Trigonal HfSnCO from first principles

This crystal was modelled from HfTiCO (R3m; itself made from TiN by substitution) by replacing Ti by Sn.

How was it computed?
VASP relaxed the cell in r2SCAN, with PBE PAW potentials (C, O, Sn_d, Hf_pv), a 520 eV cutoff, Gaussian smearing of 0.1 eV. That geometry also served for LAK (VASP). A copy was also relaxed with PBEsol (VASP) and the machine-learned potential SevenNet-0.

Computing times, on virtual CPUs of a shared server
Method | k-points | One run
r2SCAN (VASP) | 13×13×13 | not given
r2SCAN (GPAW) | 13×13×13 | 19 min on 8 CPUs
PBEsol (VASP) | 13×13×13 | not given
LAK (VASP) | 13×13×13 | not given
SevenNet-0 | n/a | under 1 s on 1 CPU
One run is the wall time to compute the 4-atom cell from scratch, at fixed geometry with those k-points, plus any analysis of its bands, orbitals and charges, which differs between methods.

An atom moved by 1.0 Å as the cell relaxed, so its bonds may not be those that it was built with. The cell's proportions changed by 31% as it relaxed. The formation energy's elemental references include diamond-cubic C. In LAK, the conduction edge lies off the points of symmetry and was only roughly located, which at times puts the electron mass 10% or more off. In r2SCAN, the valence edge lies off the points of symmetry and was only roughly located, which at times puts the hole mass 10% or more off.

Where are the atoms?
The crystal is trigonal (R3m). Its primitive cell in fractional coordinates:
a, b, c = 3.305, 3.305, 7.446 Å; α, β, γ = 102.82°, 77.18°, 120°
C 0.7335 0.2665 0.7995
O 0.2974 0.7026 0.1079
Sn 0.4637 0.5363 0.6088
Hf 0.0054 0.9946 0.9838

Hf has 3 C at 2.32 and 3 O at 2.11 Å; Sn has 3 C at 2.35 Å.

What is known of its stability?
At 0 K, SevenNet-0 finds no imaginary vibration in a supercell of 64 atoms.

What does the calculation predict?
Property | r2SCAN | PBEsol | SevenNet-0 | LAK
Band gap (eV) | 2.20 | 1.85 | n/a | 2.38
Formation energy (eV/atom) | −1.293 | −1.187 | −1.159 | n/a
Volume per atom (Å³) | 17.02 | 16.57 | 17.71 | n/a
Bulk modulus (GPa) | n/a | n/a | 65 | n/a
Harmonic-mean electron mass (m_e) | n/a | 0.874 | n/a | 0.874
Harmonic-mean hole mass (m_e) | 0.47 | 0.45 | n/a | n/a

In r2SCAN the gap is indirect.